Relaxed structures: MgCdZn4O6

In MgCdZn4O6, every Cd atom was replaced by Co, Cu, Ge or Sn. Each began in the structure of MgCdZn4O6, and the atoms and the lattice relaxed within its symmetry.

MgGeZn4O6 (P3), held on the lattice of MgCdZn4O6, relaxed in PBEsol (VASP) (doubtful: a control may not isolate what it is meant to, or may not be quite as described):
{"group": "P3", "cell": {"a": 5.724, "c": 5.284}, "sites": [["Ge", "1c", "2/3", "1/3", 0.9963], ["Mg", "1a", 0, 0, 0.0005], ["O", "1a", 0, 0, 0.3755], ["O", "1b", "1/3", "2/3", 0.3764], ["O", "1c", "2/3", "1/3", 0.4146], ["O", "3d", 0.0189, 0.6864, 0.8744], ["Zn", "1b", "1/3", "2/3", 0.9995], ["Zn", "3d", 0.0066, 0.673, 0.4986]]}
